Relaxed structures: AlAs

Superlattices of AlAs and AlSb were built with (001) interfaces. Each has n planes of As and then n of Sb, and n was varied. Each stands free: its atoms and lattice relaxed, so the two kinds of layer share one in-plane lattice. The two pure crystals are given unstrained, in the same structure.

AlAs (P42/mnm), relaxed in HSE06 (VASP):
{"group": "P4_2/mnm", "cell": {"a": 6.9, "c": 4.03}, "sites": [["Al", "4f", 0.1728, 0.1728, 0], ["As", "4g", 0.1859, 0.8141, 0]]}

AlAs (P42/mnm), relaxed in PBEsol (GPAW):
{"group": "P4_2/mnm", "cell": {"a": 6.905, "c": 4.042}, "sites": [["Al", "4f", 0.1725, 0.1725, 0], ["As", "4g", 0.1864, 0.8136, 0]]}

AlAs (P42/mnm), relaxed in PBEsol+D3(BJ) (VASP):
{"group": "P4_2/mnm", "cell": {"a": 6.824, "c": 4.017}, "sites": [["Al", "4f", 0.1721, 0.1721, 0], ["As", "4g", 0.1877, 0.8123, 0]]}

AlAs (P42/mnm), relaxed in r2SCAN+D4 (VASP):
{"group": "P4_2/mnm", "cell": {"a": 6.863, "c": 4.025}, "sites": [["Al", "4f", 0.172, 0.172, 0], ["As", "4g", 0.1873, 0.8127, 0]]}

AlAs (P42/mnm), relaxed in LDA (SIESTA):
{"group": "P4_2/mnm", "cell": {"a": 6.872, "c": 4.025}, "sites": [["Al", "4f", 0.1728, 0.1728, 0], ["As", "4g", 0.1862, 0.8138, 0]]}

Al2SbAs (Cmmm), 1 + 1 superlattice, relaxed in PBEsol (GPAW):
{"group": "Cmmm", "cell": {"a": 9.945, "b": 10.419, "c": 4.201}, "sites": [["Al", "4g", 0.1835, 0, 0], ["Al", "4j", 0, 0.3391, 0.5], ["As", "4h", 0.1841, 0.5, 0.5], ["Sb", "4i", 0, 0.1884, 0]]}

Al2SbAs (Cmmm), 1 + 1 superlattice, relaxed in r2SCAN (VASP):
{"group": "Cmmm", "cell": {"a": 9.957, "b": 10.444, "c": 4.206}, "sites": [["Al", "4g", 0.1843, 0, 0], ["Al", "4j", 0, 0.34, 0.5], ["As", "4h", 0.184, 0.5, 0.5], ["Sb", "4i", 0, 0.1887, 0]]}

Al2SbAs (Cmmm), 1 + 1 superlattice, relaxed in PBEsol+D3(BJ) (VASP):
{"group": "Cmmm", "cell": {"a": 9.808, "b": 10.335, "c": 4.18}, "sites": [["Al", "4g", 0.1835, 0, 0], ["Al", "4j", 0, 0.3399, 0.5], ["As", "4h", 0.1857, 0.5, 0.5], ["Sb", "4i", 0, 0.1897, 0]]}

Al2SbAs (Cmmm), 1 + 1 superlattice, relaxed in r2SCAN+D4 (VASP):
{"group": "Cmmm", "cell": {"a": 9.91, "b": 10.408, "c": 4.196}, "sites": [["Al", "4g", 0.1842, 0, 0], ["Al", "4j", 0, 0.34, 0.5], ["As", "4h", 0.1844, 0.5, 0.5], ["Sb", "4i", 0, 0.189, 0]]}

Al2SbAs (Cmmm), 1 + 1 superlattice, relaxed in LDA (SIESTA):
{"group": "Cmmm", "cell": {"a": 9.913, "b": 10.377, "c": 4.186}, "sites": [["Al", "4g", 0.1842, 0, 0], ["Al", "4j", 0, 0.3387, 0.5], ["As", "4h", 0.1836, 0.5, 0.5], ["Sb", "4i", 0, 0.188, 0]]}

Al2SbAs (P-421m), 2 + 2 superlattice, relaxed in PBEsol (GPAW):
{"group": "P-42_1m", "cell": {"a": 7.183, "c": 8.421}, "sites": [["Al", "4e", 0.1646, 0.3354, 0.6114], ["Al", "4e", 0.1818, 0.3182, 0.1419], ["As", "4e", 0.1823, 0.6823, 0.615], ["Sb", "4e", 0.1899, 0.6899, 0.131]]}

Al2SbAs (P-421m), 2 + 2 superlattice, relaxed in r2SCAN (VASP):
{"group": "P-42_1m", "cell": {"a": 7.192, "c": 8.436}, "sites": [["Al", "4e", 0.164, 0.336, 0.6106], ["Al", "4e", 0.1822, 0.3178, 0.1426], ["As", "4e", 0.1824, 0.6824, 0.6146], ["Sb", "4e", 0.1902, 0.6902, 0.1315]]}

Al2SbAs (P-421m), 2 + 2 superlattice, relaxed in PBEsol+D3(BJ) (VASP):
{"group": "P-42_1m", "cell": {"a": 7.104, "c": 8.379}, "sites": [["Al", "4e", 0.1639, 0.3361, 0.611], ["Al", "4e", 0.1819, 0.3181, 0.143], ["As", "4e", 0.1832, 0.6832, 0.6144], ["Sb", "4e", 0.1915, 0.6915, 0.1309]]}

Al2SbAs (P-421m), 2 + 2 superlattice, relaxed in r2SCAN+D4 (VASP):
{"group": "P-42_1m", "cell": {"a": 7.161, "c": 8.417}, "sites": [["Al", "4e", 0.1637, 0.3363, 0.6105], ["Al", "4e", 0.182, 0.318, 0.1427], ["As", "4e", 0.1829, 0.6829, 0.6146], ["Sb", "4e", 0.1908, 0.6908, 0.1315]]}

Al2SbAs (Cmmm), 3 + 3 superlattice, relaxed in HSE06 (VASP):
{"group": "Cmmm", "cell": {"a": 10.084, "b": 10.239, "c": 12.651}, "sites": [["Al", "4g", 0.1706, 0, 0], ["Al", "4j", 0, 0.3248, 0.5], ["Al", "8n", 0, 0.3336, 0.1509], ["Al", "8o", 0.1808, 0, 0.3165], ["As", "4i", 0, 0.1801, 0], ["As", "8o", 0.1813, 0.5, 0.1546], ["Sb", "4h", 0.1932, 0.5, 0.5], ["Sb", "8n", 0, 0.19, 0.3223]]}

Al2SbAs (Cmmm), 3 + 3 superlattice, relaxed in PBEsol (GPAW):
{"group": "Cmmm", "cell": {"a": 10.066, "b": 10.226, "c": 12.659}, "sites": [["Al", "4g", 0.1702, 0, 0], ["Al", "4j", 0, 0.3258, 0.5], ["Al", "8n", 0, 0.3337, 0.1511], ["Al", "8o", 0.1798, 0, 0.3167], ["As", "4i", 0, 0.1805, 0], ["As", "8o", 0.1819, 0.5, 0.1548], ["Sb", "4h", 0.1946, 0.5, 0.5], ["Sb", "8n", 0, 0.191, 0.3226]]}

Al2SbAs (Cmmm), 3 + 3 superlattice, relaxed in r2SCAN (VASP):
{"group": "Cmmm", "cell": {"a": 10.078, "b": 10.241, "c": 12.682}, "sites": [["Al", "4g", 0.1701, 0, 0], ["Al", "4j", 0, 0.3256, 0.5], ["Al", "8n", 0, 0.3343, 0.1506], ["Al", "8o", 0.1803, 0, 0.316], ["As", "4i", 0, 0.1809, 0], ["As", "8o", 0.1821, 0.5, 0.1543], ["Sb", "4h", 0.1947, 0.5, 0.5], ["Sb", "8n", 0, 0.1912, 0.3221]]}

Al2SbAs (Cmmm), 3 + 3 superlattice, relaxed in PBEsol+D3(BJ) (VASP):
{"group": "Cmmm", "cell": {"a": 9.942, "b": 10.119, "c": 12.601}, "sites": [["Al", "4g", 0.1696, 0, 0], ["Al", "4j", 0, 0.3262, 0.5], ["Al", "8n", 0, 0.3343, 0.1502], ["Al", "8o", 0.1798, 0, 0.3158], ["As", "4i", 0, 0.1812, 0], ["As", "8o", 0.183, 0.5, 0.1543], ["Sb", "4h", 0.1972, 0.5, 0.5], ["Sb", "8n", 0, 0.1927, 0.3222]]}

Al2SbAs (Cmmm), 3 + 3 superlattice, relaxed in r2SCAN+D4 (VASP):
{"group": "Cmmm", "cell": {"a": 10.031, "b": 10.2, "c": 12.654}, "sites": [["Al", "4g", 0.1698, 0, 0], ["Al", "4j", 0, 0.3256, 0.5], ["Al", "8n", 0, 0.3346, 0.1504], ["Al", "8o", 0.1799, 0, 0.316], ["As", "4i", 0, 0.1812, 0], ["As", "8o", 0.1827, 0.5, 0.1543], ["Sb", "4h", 0.1954, 0.5, 0.5], ["Sb", "8n", 0, 0.1919, 0.322]]}

AlSb (P42/mnm), relaxed in HSE06 (VASP):
{"group": "P4_2/mnm", "cell": {"a": 7.52, "c": 4.373}, "sites": [["Al", "4f", 0.1729, 0.1729, 0], ["Sb", "4g", 0.1848, 0.8152, 0]]}

AlSb (P42/mnm), relaxed in PBEsol+D3(BJ) (VASP):
{"group": "P4_2/mnm", "cell": {"a": 7.419, "c": 4.35}, "sites": [["Al", "4f", 0.1719, 0.1719, 0], ["Sb", "4g", 0.187, 0.813, 0]]}

AlSb (P42/mnm), relaxed in r2SCAN+D4 (VASP):
{"group": "P4_2/mnm", "cell": {"a": 7.496, "c": 4.377}, "sites": [["Al", "4f", 0.1722, 0.1722, 0], ["Sb", "4g", 0.1862, 0.8138, 0]]}
